Relaxed structures from a DFT study of interstitial Si in YOF (R-3m)

They can include metastable forms and reference structures, such as a clean host or a free molecule. Learned potentials proposed many of the starting structures, and made any amorphous part.

A periodic cell (F22O22SiY22), relaxed in r2SCAN:
67
Lattice="7.5924 -6.5752 0 -7.5924 -2.1917 6.2998 -1.8981 -7.6711 -6.2998" pbc="T T T"
F 0.022 -8.726 -5.629
F 1.974 -12.091 -5.526
Y -1.875 -9.853 -4.597
Y 3.866 -13.166 -4.521
Y 1.895 -9.896 -4.547
O 0 -10.965 -4.06
O 3.801 -10.982 -3.973
O 1.924 -7.804 -3.959
O -1.853 -7.674 -4.011
O -1.879 -9.884 -2.358
O 0.024 -13.15 -2.313
O -5.66 -9.881 -2.287
O 1.891 -9.894 -2.252
O 5.681 -9.89 -2.258
O -3.787 -6.602 -2.266
O -0.058 -6.568 -2.272
O 3.922 -6.718 -2.128
Y -0.028 -10.939 -1.819
Y -5.682 -7.702 -1.766
Y -3.776 -10.961 -1.738
Y 3.801 -10.966 -1.731
Y -1.884 -7.693 -1.735
Y 5.757 -7.732 -1.709
Y 1.918 -7.585 -1.748
Y -0.024 -4.419 -1.725
F -7.685 -8.788 -0.77
F -5.744 -12.115 -0.679
F -1.894 -12.074 -0.701
F 1.846 -12.105 -0.748
F -3.616 -8.858 -0.694
F 0 -8.707 -0.705
F -1.914 -5.464 -0.657
F 0.129 -2.249 -0.747
F 3.781 -8.879 -0.594
F 1.913 -5.332 -0.586
F -5.662 -8.239 0.393
F -0.245 -10.799 0.547
F 1.884 -7.57 0.635
F -1.856 -14.239 0.717
F -3.825 -11.028 0.667
F 5.761 -7.701 0.662
F -1.917 -7.631 0.706
F -0.037 -4.379 0.69
F -3.843 -4.469 0.759
Y 1.628 -11.513 1.367
Y -1.951 -12.07 1.737
Y -3.781 -8.922 1.738
Y 3.842 -8.715 1.72
Y -0.087 -8.63 1.735
Y 1.911 -5.485 1.738
Y -7.498 -8.727 1.755
Y -1.893 -5.461 1.779
O -1.898 -9.892 2.297
O 1.86 -9.585 2.292
O 3.838 -6.588 2.266
O -0.004 -6.518 2.318
O -7.671 -6.446 2.277
O -1.899 -3.28 2.283
O -3.575 -6.744 2.523
Si -5.334 -6.891 2.766
O -5.575 -5.454 3.769
O -0.031 -8.76 3.994
O -1.861 -5.459 4.069
Y -5.671 -3.239 4.544
Y 0.031 -6.562 4.592
Y -3.622 -6.674 4.779
F -1.8 -7.678 5.697

A periodic cell (F22O22SiY22, charge -3, atomic moments summing to 0.7 μB), relaxed in r2SCAN:
67
Lattice="7.5924 -6.5752 0 -7.5924 -2.1917 6.2998 -1.8981 -7.6711 -6.2998" pbc="T T T"
F -0.015 -8.823 -5.623
Y 3.846 -13.131 -4.553
Y -1.824 -9.922 -4.566
Y 1.852 -9.942 -4.595
O 0.003 -11.05 -4.013
O 3.753 -10.981 -4.036
O 1.881 -7.816 -4.03
O -1.923 -7.74 -4.005
O 2.028 -14.129 -3.926
O -0.025 -6.652 -2.39
O -0.001 -13.2 -2.27
O 5.673 -9.958 -2.308
O 1.839 -9.933 -2.306
O -5.553 -9.87 -2.236
O -1.798 -9.9 -2.247
O -3.747 -6.563 -2.237
Y -0.023 -4.455 -1.759
Y -3.763 -11.007 -1.701
Y 0.026 -11.03 -1.696
Y 3.754 -10.962 -1.708
Y -5.677 -7.72 -1.743
Y -1.879 -7.713 -1.726
Y 1.887 -7.674 -1.738
Y 5.632 -7.746 -1.712
F 3.796 -8.795 -0.918
F -2.03 -12.274 -0.736
F -5.704 -12.073 -0.688
F -7.641 -8.841 -0.747
F -3.756 -8.802 -0.687
F -1.692 -5.679 -0.698
F 1.749 -5.437 -0.708
F -0.026 -2.211 -0.715
F 1.889 -12.162 -0.587
F 0.043 -8.483 -0.589
F -0.696 -10.729 0.39
F 2.494 -7.31 0.408
F -3.137 -4.153 0.386
F -5.736 -7.873 0.577
F 5.74 -7.668 0.64
F -1.908 -14.357 0.66
F -3.824 -10.997 0.66
F -2.034 -7.727 0.678
F 3.733 -4.422 0.654
F -0.014 -4.346 0.677
Si 1.875 -10.004 1.631
Y -1.96 -12.059 1.724
Y -7.595 -8.853 1.721
Y 1.915 -5.608 1.748
Y -1.915 -5.413 1.737
Y -3.9 -8.806 1.784
Y -0.313 -8.706 1.769
Y 4.005 -8.634 1.755
Y -5.727 -5.953 1.91
O -7.771 -6.656 2.211
O -3.694 -6.619 2.25
O -0.071 -6.502 2.247
O -2.095 -9.921 2.379
O -1.76 -3.252 2.385
O 1.848 -8.446 2.556
O -3.821 -8.757 4.042
O -1.954 -5.519 3.995
O -0.216 -8.774 4.059
O -5.725 -5.535 4.107
Y -5.728 -3.277 4.368
Y -0.032 -6.64 4.526
Y -3.843 -6.607 4.571
F -1.971 -7.645 5.675

A periodic cell (F22O22SiY22, charge +4), relaxed in r2SCAN:
67
Lattice="7.5924 -6.5752 0 -7.5924 -2.1917 6.2998 -1.8981 -7.6711 -6.2998" pbc="T T T"
F -0.008 -8.799 -5.652
Y 1.926 -9.905 -4.736
Y 3.807 -13.121 -4.576
Y -1.891 -9.866 -4.602
O 1.943 -14.205 -3.963
O 3.745 -10.932 -4.001
O -1.823 -7.611 -4.005
O 0.09 -10.899 -3.937
Si 2.037 -7.731 -2.641
O -1.93 -9.894 -2.363
O 5.698 -9.806 -2.386
O 2.004 -9.341 -2.358
O -5.663 -9.823 -2.259
O 0.62 -6.963 -2.291
O 3.395 -6.884 -2.301
O -3.817 -6.532 -2.286
O -0.025 -13.12 -2.241
Y -2.112 -7.788 -1.873
Y 0.038 -4.089 -1.884
Y 3.799 -10.86 -1.76
Y -3.803 -10.983 -1.74
Y -0.059 -10.898 -1.68
Y 5.603 -7.706 -1.665
Y -5.694 -7.641 -1.714
F -1.44 -5.678 -1.222
F 1.872 -11.793 -0.834
F -5.691 -12.108 -0.726
F -1.859 -12.013 -0.707
F -3.775 -8.782 -0.713
F -7.58 -8.739 -0.686
F -0.031 -2.211 -0.676
F 1.824 -5.23 -0.564
F 4.052 -8.959 -0.513
F -0.219 -8.842 -0.481
Y 0.267 -6.723 -0.139
F -1.925 -7.395 0.516
F -1.967 -14.251 0.615
F -3.753 -10.984 0.632
F -5.635 -7.554 0.601
F -3.649 -4.733 0.554
F -0.135 -4.524 0.644
F 2.01 -7.645 0.686
F 5.781 -7.594 0.747
F 3.829 -4.393 0.696
F 0.014 -11.032 0.787
Y -7.614 -8.741 1.574
Y -3.701 -8.719 1.561
Y -1.94 -12.052 1.679
Y 3.848 -8.709 1.741
Y -5.617 -5.498 1.671
Y 0.061 -8.999 1.936
Y -1.973 -5.449 1.892
Y 2.069 -5.376 1.916
O -5.632 -9.834 2.007
O 0.056 -6.666 2.15
O 2.015 -9.897 2.267
O -1.952 -9.788 2.32
O -7.596 -6.655 2.276
O -1.907 -3.294 2.287
O -3.776 -6.699 2.4
O -5.644 -5.419 3.925
O 0.016 -8.823 4.084
O -1.89 -5.52 4.051
Y -3.862 -6.617 4.59
Y -0.005 -6.604 4.571
Y -5.603 -3.26 4.58
F -2.055 -7.753 5.493

A periodic cell (F44O44SiY44, charge +2), relaxed in r2SCAN:
133
Lattice="-1.8981 -1.0959 12.5995 -11.3886 2.1917 -6.2998 3.7962 -10.9587 -6.2998" pbc="T T T"
O -7.621 -8.769 -10.317
O -5.706 -7.675 -8.568
O -7.599 -4.36 -8.595
Y -7.613 -8.804 -8.057
Y -5.658 -5.448 -8.118
Y -3.811 -8.772 -8.018
F -7.602 -6.542 -7.149
F -3.799 -6.584 -6.985
F -9.496 -3.257 -6.985
F -1.965 -9.83 -6.942
F -7.602 -8.946 -5.767
F -9.58 -5.411 -5.704
F -5.627 -5.396 -5.701
F -0.045 -8.757 -5.598
F -1.919 -5.493 -5.62
F -7.588 -2.142 -5.614
F -9.493 1.09 -5.598
F -3.941 -8.694 -5.481
Y -7.601 -6.11 -5.048
Y -1.923 -9.861 -4.552
Y -0.018 -6.565 -4.588
Y -3.771 -6.54 -4.586
Y -9.547 -3.181 -4.57
Y -5.648 -3.182 -4.57
Y -7.595 0.024 -4.572
Y 1.848 -9.876 -4.524
O -9.042 -7.571 -4.064
O -6.143 -7.568 -4.084
O 1.874 -7.657 -4.032
O -1.923 -7.642 -4.014
O -3.803 -4.387 -4.007
O -7.603 -4.275 -4.04
O -9.514 -1.067 -4.006
O -5.671 -1.059 -3.999
Si -7.588 -8.052 -3.263
O 1.876 -9.855 -2.281
O -5.544 -9.818 -2.26
O -1.906 -9.847 -2.294
O -3.869 -6.637 -2.339
O -0.02 -6.558 -2.309
O -9.481 -3.286 -2.293
O -5.707 -3.285 -2.301
O -1.918 -3.301 -2.293
O -11.402 -0.005 -2.293
O -7.591 -0.007 -2.302
O -3.814 0.025 -2.266
O -7.587 -6.687 -2.217
Y 1.852 -7.634 -1.822
Y -1.881 -7.667 -1.746
Y -3.807 -4.382 -1.738
Y 0.004 -4.352 -1.743
Y -7.594 -4.345 -1.725
Y -9.496 -1.084 -1.731
Y -5.711 -1.08 -1.717
Y -1.947 -1.13 -1.72
Y -9.647 -7.721 -1.465
Y -5.54 -7.724 -1.46
F -0.03 -8.776 -0.691
F -9.474 -5.502 -0.689
F -5.704 -5.504 -0.683
F -1.944 -5.509 -0.711
F -7.593 -2.202 -0.693
F -3.824 -2.214 -0.694
F -0.009 -2.154 -0.703
F -9.434 1.062 -0.698
F -3.71 -8.733 -0.59
F -7.605 -8.768 -0.521
F -1.848 -7.655 0.727
F -7.593 -4.382 0.663
F -3.808 -4.393 0.678
F -0.034 -4.371 0.671
F -9.494 -1.107 0.682
F -5.695 -1.09 0.68
F -1.933 -1.094 0.69
F 0.141 -10.869 0.842
F -9.538 -7.666 0.761
F -5.659 -7.679 0.76
Y -0.041 -8.715 1.721
Y -5.678 -5.454 1.742
Y -1.913 -5.466 1.736
Y -11.389 -2.237 1.74
Y -7.582 -2.196 1.738
Y -3.811 -2.19 1.737
Y -0.026 -2.176 1.716
Y -9.516 0.998 1.716
Y -7.601 -8.797 1.792
Y -3.779 -8.772 1.794
Y -9.49 -5.449 1.75
O -5.689 -9.857 2.322
O -1.881 -9.836 2.31
O -7.586 -6.568 2.266
O -3.787 -6.575 2.3
O 0.008 -6.561 2.306
O -9.477 -3.28 2.301
O -5.7 -3.291 2.289
O -1.913 -3.286 2.288
O -11.389 -0.097 2.292
O -7.599 -0.021 2.275
O -3.828 0.002 2.312
O -3.793 -8.767 4.038
O 0.06 -8.821 3.97
O -5.676 -5.47 4.001
O -1.893 -5.485 4.01
O -11.399 -2.167 4.02
O -7.566 -2.181 4.026
O -3.811 -2.197 3.999
Y -11.393 0.11 4.534
Y -1.923 -9.859 4.586
Y -3.785 -6.568 4.567
Y 0.006 -6.556 4.565
Y -5.686 -3.281 4.57
Y -1.91 -3.291 4.557
Y -9.501 -3.245 4.574
Y -7.55 -0.026 4.582
Y -3.802 -0.004 4.568
F -1.863 -7.68 5.596
F -7.598 -4.359 5.602
F -3.796 -4.39 5.621
F 0 -4.395 5.606
F -1.978 -1.122 5.601
F -9.496 -1.046 5.597
F -0.076 -10.945 5.696
F -5.618 -1.053 5.678
F 0.016 -6.585 6.973
F -5.696 -3.276 6.986
F -1.899 -3.292 6.987
F -7.581 0.014 7.002
Y -3.796 -4.386 8.03
Y -1.88 -1.19 8.017
Y -5.677 -1.073 8.058
O -1.91 -5.485 8.581
O -3.808 -2.212 8.584
O -2.049 -1.054 10.331

A periodic cell (F44O44SiY44, charge +4), relaxed in r2SCAN:
133
Lattice="-1.8981 -1.0959 12.5995 -11.3886 2.1917 -6.2998 3.7962 -10.9587 -6.2998" pbc="T T T"
O -7.671 -8.739 -10.26
O -5.679 -7.687 -8.635
O -7.995 -4.679 -8.635
Y -3.798 -8.778 -8.025
Y -7.556 -8.687 -7.986
Y -5.726 -5.539 -8.001
F -1.915 -9.883 -6.996
F -3.844 -6.586 -6.985
F -7.363 -6.679 -6.86
F -9.583 -3.022 -6.814
F -7.635 -8.817 -5.583
F -3.741 -8.752 -5.579
F -0.043 -8.783 -5.635
F -9.463 -5.498 -5.61
F -1.907 -5.488 -5.633
F -5.634 -5.419 -5.566
F -7.549 -2.192 -5.568
F -9.503 1.129 -5.563
Y 1.906 -9.947 -4.727
Y -0.046 -6.545 -4.698
Y -5.688 -9.861 -4.565
Y -1.905 -9.9 -4.61
Y -7.561 -6.591 -4.573
Y -3.83 -6.556 -4.589
Y -5.659 -3.282 -4.564
Y -7.587 0.022 -4.557
Y -9.281 -3.21 -4.382
O 1.945 -7.696 -4.3
O -5.698 -7.677 -4.02
O -1.85 -7.631 -3.984
O -7.534 -4.392 -3.959
O -3.75 -4.369 -4.009
O -9.532 -1.089 -4.003
O -5.693 -1.09 -3.996
Si 2.039 -7.743 -2.646
O -1.95 -9.939 -2.357
O -5.67 -9.861 -2.288
O 1.966 -9.349 -2.323
O 0.645 -6.926 -2.3
O -7.582 -6.57 -2.263
O -3.869 -6.581 -2.304
O -5.654 -3.29 -2.303
O -1.906 -3.197 -2.31
O -7.611 -0.003 -2.294
O -3.809 0.038 -2.307
O -9.466 -3.28 -2.227
O -11.368 0.055 -2.245
Y 0.022 -4.045 -1.861
Y -2.177 -7.846 -1.848
Y -3.797 -4.355 -1.767
Y -1.944 -1.042 -1.77
Y -9.443 -7.693 -1.707
Y -5.739 -7.67 -1.728
Y -7.518 -4.392 -1.699
Y -9.491 -1.05 -1.686
Y -5.695 -1.093 -1.738
F -1.461 -5.72 -1.396
F -7.576 -8.789 -0.7
F -3.815 -8.795 -0.655
F -9.477 -5.481 -0.705
F -5.656 -5.452 -0.65
F -7.54 -2.184 -0.668
F -3.811 -2.181 -0.679
F 0.058 -2.161 -0.662
F -9.481 1.137 -0.654
F -0.284 -8.796 -0.527
Y 0.215 -6.685 -0.164
F -1.927 -7.296 0.502
F -0.325 -4.521 0.5
F -9.425 -7.707 0.65
F -3.592 -4.448 0.588
F -1.885 -1.119 0.648
F 0.026 -10.973 0.71
F -5.727 -7.657 0.711
F -7.569 -4.384 0.671
F -9.478 -1.14 0.689
F -5.645 -1.073 0.732
Y -9.402 -5.447 1.57
Y -7.592 -8.767 1.741
Y -11.338 -2.175 1.681
Y -7.564 -2.2 1.729
Y -3.786 -2.176 1.741
Y -3.847 -8.762 1.757
Y -5.707 -5.495 1.758
Y -0.005 -2.14 1.792
Y 0.037 -8.972 1.908
Y -2.002 -5.403 1.921
O 0.056 -6.592 2.128
O -5.682 -9.854 2.299
O 1.934 -9.893 2.341
O -1.931 -9.825 2.272
O -3.823 -6.571 2.34
O -7.639 -6.525 2.335
O -9.465 -3.371 2.322
O -5.646 -3.315 2.26
O -11.372 -0.006 2.284
O -7.602 -0.033 2.271
O -3.706 0.026 2.341
O -1.893 -3.237 2.363
O -11.334 -2.136 3.932
O -3.813 -8.758 4.031
O -5.722 -5.49 4.041
O -7.611 -2.235 4.009
O -3.825 -2.157 4.031
O -0.003 -8.763 4.058
O -1.879 -5.477 4.069
Y -5.697 -3.305 4.549
Y -1.953 -9.859 4.579
Y -3.846 -6.576 4.601
Y 0.019 -6.563 4.585
Y -9.525 -3.286 4.566
Y -1.892 -3.216 4.609
Y -7.634 -0.073 4.557
Y -11.354 0.048 4.561
Y -3.854 0.01 4.58
F -7.78 -4.484 5.485
F -1.919 -0.915 5.478
F -0.006 -10.95 5.599
F -1.898 -7.67 5.625
F -3.79 -4.366 5.615
F -0.003 -4.36 5.602
F -9.525 -1.145 5.607
F -5.691 -1.068 5.613
F 0.006 -6.542 6.938
F -5.768 -3.314 6.918
F -1.886 -3.239 6.973
F -7.622 -0.01 6.976
Y -3.826 -4.348 7.984
Y -5.734 -1.097 8.014
Y -1.877 -1.118 8.044
O -1.907 -5.503 8.577
O -3.832 -2.185 8.551
O -1.901 -1.113 10.299

A periodic cell (F44O44SiY44), relaxed in r2SCAN:
133
Lattice="-1.8981 -1.0959 12.5995 -11.3886 2.1917 -6.2998 3.7962 -10.9587 -6.2998" pbc="T T T"
O -7.581 -8.768 -10.306
O -5.675 -7.688 -8.574
O -7.608 -4.396 -8.595
Y -7.573 -8.773 -8.045
Y -3.777 -8.82 -8.025
Y -5.699 -5.501 -8.019
F -1.886 -9.894 -6.985
F -7.571 -6.56 -6.974
F -3.789 -6.586 -6.962
F -9.525 -3.285 -7.019
F -9.527 -5.496 -5.655
F -3.787 -8.764 -5.601
F 0.005 -8.768 -5.617
F -7.531 -8.744 -5.638
F -5.655 -5.462 -5.565
F -1.915 -5.443 -5.615
F -7.645 -2.217 -5.638
F -9.51 1.076 -5.634
Y -5.659 -9.871 -4.566
Y -1.893 -9.873 -4.58
Y 1.908 -9.859 -4.552
Y -7.592 -6.584 -4.57
Y 0.004 -6.584 -4.578
Y -9.551 -3.302 -4.594
Y -5.86 -3.305 -4.605
Y -7.594 -0.014 -4.559
Y -3.795 -6.575 -4.524
O -7.685 -4.419 -4.062
O -5.684 -7.679 -3.998
O -1.904 -7.661 -4.015
O 1.886 -7.669 -4.012
O -9.5 -1.113 -4.023
O -5.75 -1.142 -4.049
O -3.798 -4.336 -3.897
Si -3.465 -2.769 -3.15
O -1.933 -3.252 -2.41
O -5.678 -9.882 -2.286
O -1.893 -9.861 -2.305
O 1.915 -9.853 -2.287
O -7.594 -6.598 -2.296
O -3.819 -6.63 -2.254
O -0.018 -6.561 -2.308
O -5.925 -3.42 -2.266
O -9.537 -3.302 -2.316
O -11.368 -0.003 -2.312
O -7.562 -0.049 -2.29
O -3.741 0.019 -2.253
Y -0.01 -4.381 -1.784
Y -5.613 -1.233 -1.754
Y -5.714 -7.724 -1.72
Y -1.898 -7.691 -1.737
Y 1.888 -7.668 -1.735
Y -9.483 -7.65 -1.729
Y -7.708 -4.426 -1.722
Y -9.466 -1.112 -1.748
Y -1.798 -0.963 -1.714
Y -3.974 -4.546 -1.446
F -7.566 -8.768 -0.658
F -3.794 -8.805 -0.672
F -0.017 -8.753 -0.715
F -9.536 -5.509 -0.673
F -1.925 -5.454 -0.694
F -7.633 -2.218 -0.658
F -0.034 -2.213 -0.737
F -9.47 1.069 -0.688
F -5.791 -5.567 -0.597
F -3.785 -2.26 -0.448
F 0.027 -10.927 0.64
F -9.475 -7.672 0.7
F -5.683 -7.713 0.721
F -1.912 -7.677 0.672
F -7.624 -4.416 0.706
F -0.02 -4.39 0.657
F -9.488 -1.1 0.688
F -5.713 -1.097 0.696
F -1.854 -1.056 0.682
F -3.828 -4.472 0.806
Y -7.581 -8.785 1.748
Y -3.786 -8.827 1.734
Y -0.02 -8.802 1.724
Y -9.496 -5.493 1.746
Y -1.902 -5.511 1.743
Y -11.335 -2.192 1.721
Y -7.586 -2.198 1.716
Y 0.009 -2.195 1.721
Y -5.718 -5.525 1.787
Y -3.799 -2.173 1.776
O -5.699 -9.897 2.299
O -1.895 -9.916 2.28
O 1.91 -9.836 2.285
O -7.603 -6.599 2.32
O -3.8 -6.626 2.312
O -0.024 -6.603 2.272
O -9.485 -3.299 2.292
O -5.7 -3.305 2.269
O -1.891 -3.289 2.268
O -11.348 0 2.292
O -7.582 -0.01 2.296
O -3.784 0.005 2.295
O -3.799 -8.797 4.012
O -0.01 -8.775 3.997
O -5.702 -5.495 4.029
O -1.891 -5.492 3.986
O -11.392 -2.197 3.999
O -7.597 -2.203 4
O -3.783 -2.185 4.027
Y -3.8 -6.615 4.547
Y -5.707 -3.282 4.52
Y -1.86 -3.281 4.509
Y -1.906 -9.877 4.553
Y -0.023 -6.589 4.556
Y -9.496 -3.298 4.554
Y -11.357 -0.012 4.562
Y -7.571 -0.017 4.578
Y -3.789 0.007 4.577
F -3.728 -4.394 5.497
F 0.034 -10.928 5.624
F -1.918 -7.666 5.617
F -7.658 -4.416 5.603
F 0.016 -4.401 5.593
F -9.491 -1.117 5.609
F -5.682 -1.079 5.6
F -1.859 -1.076 5.588
F -5.689 -3.335 6.75
F -1.78 -3.241 6.896
F 0.01 -6.586 6.972
F -7.591 -0.045 6.989
Y -3.572 -4.311 7.743
Y -5.63 -1.239 8.047
Y -1.796 -1.027 8.002
O -1.846 -5.482 8.549
O -3.574 -2.05 8.543
O -1.819 -1.045 10.338

A periodic cell (F44O44SiY44, charge -2), relaxed in r2SCAN:
133
Lattice="-1.8981 -1.0959 12.5995 -11.3886 2.1917 -6.2998 3.7962 -10.9587 -6.2998" pbc="T T T"
O -7.605 -8.762 -10.317
O -5.705 -7.686 -8.563
O -7.597 -4.382 -8.625
Y -7.613 -8.803 -8.017
Y -3.798 -8.774 -8.023
Y -5.718 -5.48 -7.996
F -1.723 -9.88 -7.051
F -9.477 -3.283 -6.974
F -3.463 -6.815 -6.869
F -7.561 -6.256 -6.869
F -3.783 -9.681 -5.979
F -8.309 -8.413 -5.906
F -4.992 -5.036 -5.901
F 0.063 -8.75 -5.632
F -1.795 -5.329 -5.627
F -7.628 -2.192 -5.565
F -9.498 1.093 -5.616
Si -5.704 -7.716 -4.716
Y 1.868 -9.864 -4.553
Y -2 -9.839 -4.55
Y 0.058 -6.571 -4.565
Y -9.514 -3.25 -4.563
Y -5.666 -3.294 -4.565
Y -7.607 -0.012 -4.566
Y -7.93 -6.505 -4.493
Y -3.546 -6.332 -4.526
O -1.762 -7.645 -4.052
O 1.912 -7.675 -3.997
O -7.613 -4.349 -4.048
O -9.514 -1.083 -4.006
O -5.698 -1.085 -4.014
O -3.701 -4.2 -3.888
O -4.358 -8.401 -3.791
O -11.455 -0.027 -2.362
O 1.899 -9.851 -2.281
O -1.904 -9.849 -2.28
O 0.02 -6.56 -2.271
O -9.506 -3.3 -2.303
O -5.711 -3.269 -2.284
O -1.828 -3.232 -2.25
O -7.625 -0.009 -2.292
O -3.77 -0.019 -2.336
O -5.722 -10.036 -2.238
O -7.705 -6.54 -2.249
O -3.694 -6.428 -2.222
Y -5.641 -7.713 -1.934
Y -1.912 -7.666 -1.766
Y -9.527 -7.67 -1.681
Y 1.899 -7.662 -1.726
Y -7.583 -4.388 -1.742
Y 0.009 -4.376 -1.712
Y -3.781 -4.319 -1.683
Y -9.527 -1.108 -1.75
Y -5.703 -1.081 -1.739
Y -1.884 -1.074 -1.737
F -7.601 -8.768 -0.694
F -3.811 -8.766 -0.721
F -0.031 -8.773 -0.699
F -9.549 -5.46 -0.656
F -5.707 -5.488 -0.711
F -7.586 -2.215 -0.708
F -3.787 -2.156 -0.684
F 0.006 -2.177 -0.652
F -1.839 -5.428 -0.635
F -9.834 0.897 -0.627
F -0.014 -10.949 0.655
F -9.511 -7.677 0.701
F -5.704 -7.689 0.678
F -1.933 -7.662 0.662
F 1.733 -7.629 0.688
F -7.603 -4.433 0.667
F -3.82 -4.384 0.684
F 0.022 -4.364 0.703
F -9.457 -1.292 0.66
F -5.691 -1.141 0.659
F -1.915 -1.083 0.694
Y -7.6 -8.776 1.725
Y -3.834 -8.781 1.693
Y -0.098 -8.752 1.741
Y -9.485 -5.496 1.739
Y -5.701 -5.543 1.707
Y -1.921 -5.476 1.721
Y -7.558 -2.302 1.745
Y -11.416 -2.228 1.736
Y -3.838 -2.182 1.726
Y -0.029 -2.183 1.722
Y -9.371 0.708 1.758
O -11.437 -0.058 2.232
O -5.72 -9.877 2.278
O -1.925 -9.878 2.259
O -7.599 -6.598 2.289
O -3.8 -6.587 2.266
O -0.041 -6.552 2.3
O -5.694 -3.37 2.28
O -9.507 -3.321 2.299
O -1.942 -3.295 2.254
O -3.827 0.015 2.282
O 1.696 -9.855 2.41
O -7.468 -0.228 2.398
O -3.787 -8.796 3.928
O -0.066 -8.725 4.04
O -5.7 -5.547 4.012
O -1.927 -5.487 3.997
O -7.595 -2.255 4.02
O -11.397 -2.189 4.011
O -3.865 -2.2 3.952
Y -1.908 -9.87 4.549
Y -3.796 -6.609 4.548
Y -1.951 -3.297 4.528
Y -3.819 -0.001 4.549
Y -0.026 -6.566 4.562
Y -9.501 -3.289 4.565
Y -5.719 -3.335 4.564
Y -11.409 -0.004 4.565
Y -7.582 -0.036 4.589
F -2.019 -1.234 5.518
F -0.003 -10.972 5.612
F -1.947 -7.67 5.619
F -3.823 -4.352 5.578
F -0.031 -4.376 5.588
F -7.695 -4.279 5.565
F -5.695 -1.107 5.609
F -9.493 -1.17 5.663
F -0.021 -6.566 6.975
F -5.703 -3.274 6.963
F -1.909 -3.32 6.965
F -7.606 -0.006 6.987
Y -5.694 -1.102 8.021
Y -1.893 -1.057 8.027
Y -3.745 -4.312 8.057
O -1.888 -5.478 8.625
O -3.782 -2.157 8.573
O -1.896 -1.1 10.311

A periodic cell (F44O44SiY44, charge -3, atomic moments summing to 0.6 μB), relaxed in r2SCAN:
133
Lattice="-1.8981 -1.0959 12.5995 -11.3886 2.1917 -6.2998 3.7962 -10.9587 -6.2998" pbc="T T T"
O -7.606 -8.768 -10.307
O -5.703 -7.692 -8.555
O -7.601 -4.394 -8.621
Y -7.612 -8.81 -8.002
Y -3.802 -8.787 -8.002
Y -5.734 -5.478 -7.997
F -1.733 -9.868 -7.053
F -9.47 -3.298 -6.956
F -7.562 -6.255 -6.866
F -3.426 -6.852 -6.837
F -3.799 -9.751 -5.983
F -8.347 -8.386 -5.915
F -4.985 -5.057 -5.904
F 0.06 -8.755 -5.63
F -1.802 -5.331 -5.616
F -7.625 -2.191 -5.555
F -9.498 1.084 -5.608
Si -5.702 -7.798 -4.734
Y 0.057 -6.559 -4.556
Y -9.507 -3.26 -4.56
Y -5.662 -3.301 -4.565
Y -7.608 -0.018 -4.559
Y 1.863 -9.87 -4.542
Y -1.997 -9.825 -4.547
Y -7.893 -6.516 -4.485
Y -3.568 -6.346 -4.519
O 1.899 -7.684 -3.99
O -1.76 -7.633 -4.043
O -7.605 -4.349 -4.043
O -9.517 -1.091 -4.006
O -5.695 -1.091 -4.008
O -3.701 -4.203 -3.887
O -4.333 -8.427 -3.809
O -11.46 -0.034 -2.365
O 1.897 -9.855 -2.274
O -1.891 -9.841 -2.261
O 0.021 -6.567 -2.257
O -9.501 -3.308 -2.296
O -5.705 -3.272 -2.282
O -7.626 -0.017 -2.291
O -3.773 -0.021 -2.325
O -5.713 -9.961 -2.161
O -7.701 -6.543 -2.235
O -3.687 -6.433 -2.217
O -1.835 -3.236 -2.245
Y -5.638 -7.706 -1.944
Y -1.911 -7.673 -1.756
Y -9.52 -7.68 -1.674
Y 1.901 -7.662 -1.717
Y -7.576 -4.391 -1.733
Y -0.005 -4.389 -1.703
Y -3.782 -4.325 -1.683
Y -9.53 -1.114 -1.747
Y -5.705 -1.089 -1.727
Y -1.879 -1.077 -1.731
F -7.628 -8.766 -0.668
F -3.786 -8.756 -0.698
F -0.02 -8.771 -0.678
F -9.551 -5.47 -0.652
F -5.7 -5.488 -0.699
F -7.571 -2.223 -0.714
F -3.778 -2.167 -0.681
F -1.852 -5.433 -0.618
F -0.006 -2.175 -0.64
F -9.858 0.874 -0.619
F -9.454 -1.326 0.599
F -5.675 -1.15 0.647
F -0.016 -10.946 0.664
F -9.527 -7.69 0.71
F -5.705 -7.695 0.689
F -1.921 -7.659 0.681
F 1.745 -7.635 0.707
F -7.599 -4.44 0.667
F -3.824 -4.385 0.691
F 0.018 -4.372 0.711
F -1.921 -1.084 0.705
Y -7.598 -8.789 1.726
Y -3.835 -8.784 1.694
Y -9.49 -5.522 1.74
Y -5.707 -5.543 1.712
Y -1.922 -5.479 1.731
Y -3.852 -2.186 1.736
Y -0.033 -2.187 1.723
Y -0.088 -8.751 1.752
Y -7.6 -2.288 1.785
Y -11.364 -2.204 1.781
Y -9.37 0.611 1.834
O -11.498 -0.025 2.223
O -5.721 -9.884 2.288
O -1.921 -9.881 2.264
O -7.598 -6.61 2.291
O -3.801 -6.589 2.27
O -0.038 -6.552 2.311
O -9.507 -3.399 2.286
O -5.7 -3.376 2.287
O -1.946 -3.301 2.259
O -3.827 0.01 2.292
O 1.706 -9.844 2.423
O -7.377 -0.22 2.414
O -3.789 -8.8 3.926
O -5.704 -5.565 4.02
O -1.93 -5.497 4.003
O -3.864 -2.204 3.961
O -0.07 -8.725 4.051
O -7.555 -2.284 4.055
O -11.448 -2.225 4.055
Y -9.503 -3.256 4.543
Y -1.948 -3.304 4.539
Y -11.379 -0.025 4.546
Y -1.908 -9.873 4.553
Y -3.797 -6.619 4.554
Y -0.023 -6.567 4.575
Y -5.71 -3.35 4.57
Y -7.601 -0.058 4.587
Y -3.826 -0.001 4.557
F -2.019 -1.24 5.521
F -0.01 -10.976 5.619
F -1.956 -7.676 5.626
F -3.821 -4.368 5.58
F -0.04 -4.381 5.58
F -7.712 -4.299 5.575
F -5.689 -1.107 5.624
F -9.491 -1.172 5.686
F -0.028 -6.569 6.972
F -5.703 -3.28 6.964
F -1.917 -3.331 6.96
F -7.606 -0.011 6.998
Y -5.696 -1.106 8.028
Y -1.905 -1.046 8.034
Y -3.731 -4.322 8.065
O -1.882 -5.479 8.634
O -3.791 -2.163 8.58
O -1.9 -1.102 10.325
